Crystal record: La2CuAl (Pmm2)

The starting structure is a calculated one from the Alexandria database (agm003168643).

The geometry is from PBEsol (our DFT code, 420 eV cutoff) under symmetry constraints. Values from the machine-learned potential PET-OMat-S follow a separate relaxation.

Computing times, on virtual CPUs of a shared AMD EPYC server
Method | k-points | One run
PBEsol (our DFT code) | 11×8×7 | 47 s on 1 CPU
r2SCAN (our DFT code) | 11×8×7 | 73 s on 1 CPU
mBEEF (VASP) | 11×8×7 | not given
HSE06 (our DFT code) | 9×7×6 | 67 s on 4 CPUs
PET-OMat-S | n/a | under 1 s on 1 CPU
One run is the wall time to compute the 4-atom cell from scratch, at fixed geometry with those k-points, plus any analysis of its bands, orbitals and charges, which differs between methods.

The plasma energy is the unscreened one, from the bands' slopes on the Fermi surface, which was sampled on a fine grid of its own, and not on the k-mesh. It is not the plasmon's energy, which is shifted by transitions between bands. Among metals that have been measured, Drude fits to optical data mostly come within 10% of such values for simple and noble metals. They are up to about 40% lower for transition metals and their compounds, and lower still for strongly correlated ones. The mean over directions is a root mean square. The product ρλ of resistivity and mean free path follows from the Fermi surface alone, which was sampled on a fine grid of its own, and not on the k-mesh. It assumes one mean free path λ for all electrons, and gives neither ρ nor λ by itself. The smaller it is, the less resistivity a thin film's or wire's surfaces add. As a guide to real films it is rough: among metals that have been measured, fits to resistivity against thickness match it for some, and are larger for most, at times tenfold. The mean over directions is a harmonic one.

Formation energy (eV/atom): PBEsol gives −0.205, PET-OMat-S gives −0.240
Volume per atom (Å³): PBEsol gives 23.63, PET-OMat-S gives 25.17
Drude plasma energy (mean over directions), in eV: PBEsol gives 3.30
Resistivity times mean free path, ρλ (mean over directions), in 10⁻¹⁶ Ω m²: PBEsol gives 19.5

It has no band gap in PBEsol. It has none in HSE06 either.

At 0 K, PBEsol finds an imaginary vibration in a supercell of 96 atoms, which may only come from too few k-points, though PBEsol in the program VASP finds no imaginary vibration at the zone centre.

The crystal is orthorhombic (Pmm2). Its primitive cell in POSCAR format:
La2CuAl
1.0
3.6378 0 0
0 4.7405 0
0 0 5.4807
Al Cu La
1 1 2
Direct
0.5 0.5 0.85
0.5 0 0.5706
0 0 0.0133
0 0.5 0.3884